Computed properties of Mn8FeCoPt6 (Fmmm)

Mn8FeCoPt6 was derived from Mn4FeNi3 (P2/m; itself made from NiMn by substitution) by replacing Ni by Pt, then replacing 50% of the Fe by Co in an ordered pattern.

PBEsol: plane-wave DFT (VASP), gave the structure
PET-OMat-S: machine-learned potential, relaxed for itself

Computing times, on virtual CPUs of a shared AMD EPYC server
Method | k-points | One run
PBEsol (VASP) | 6×6×6 | not given
r2SCAN (VASP) | 6×6×6 | not given
PET-OMat-S | n/a | under 1 s on 1 CPU
PBEsol+DMFT (w2dynamics) | 8×8×8 | 28 min on 16 CPUs
One run is the wall time to compute the 16-atom cell from scratch, at fixed geometry with those k-points, plus any analysis of its bands, orbitals and charges, which differs between methods. DMFT's k-points and times are for primitive cells, which can have fewer atoms, and one run covers its bands and all the iterations of its loop.

The formation energy's elemental references include antiferromagnetic fcc Mn. Bulk Mn8FeCoPt6 was computed with parallel spins. At its relaxed geometry under PBEsol, one antiparallel start ends about 40 meV per magnetic atom lower, so the moment, gap and stability given are not the ground state's.

Property | Method and value
Formation energy (eV/atom) | PBEsol gives −0.126, PET-OMat-S gives −0.246
Spin moment per atom (μB) | PBEsol gives 2.15
Volume per atom (Å³) | PBEsol gives 13.65, PET-OMat-S gives 14.36
Bulk modulus (GPa) | PET-OMat-S gives 109

It has no band gap in PBEsol, and the states at the Fermi level are mainly Mn d and Pt d. In GPAW, PBEsol gives a formation energy of −0.085 eV/atom. Dynamical mean-field theory (PBEsol+DMFT in w2dynamics; U = 7.3 eV and J = 0.88 eV on Co d; U = 6.6 eV and J = 0.82 eV on Fe d; U = 6 eV and J = 0.76 eV on Mn d) describes the paramagnet at 600 K. Such results depend on U and J. The paramagnet is a bad metal, in which d electrons of Mn scatter too strongly to form quasiparticles, so it has no mass enhancement. It has unscreened d moments of up to 3.8 μB.

At 0 K, PET-OMat-S finds no imaginary vibration in a supercell of 64 atoms.

The crystal is orthorhombic (Fmmm). Its primitive cell in POSCAR format:
Mn8FeCoPt6
1.0
-4.1167 -3.2368 0.0002
4.1167 -3.2368 -0.0002
0.0003 -3.2368 8.1946
Mn Co Fe Pt
8 1 1 6
Direct
0.3669 0.3669 0.2635
0.8696 0.8696 0.2635
0 0.5 0.5
0.5 0 0.5
0.1304 0.1304 0.7365
0.6331 0.6331 0.7365
0.75 0.25 0
0.25 0.75 0
0.5 0.5 0.5
0 0 0.5
0.374 0.8727 0.2533
0.8727 0.374 0.2533
0.1273 0.626 0.7467
0.626 0.1273 0.7467
0.2503 0.2503 0.9994
0.7497 0.7497 0.0006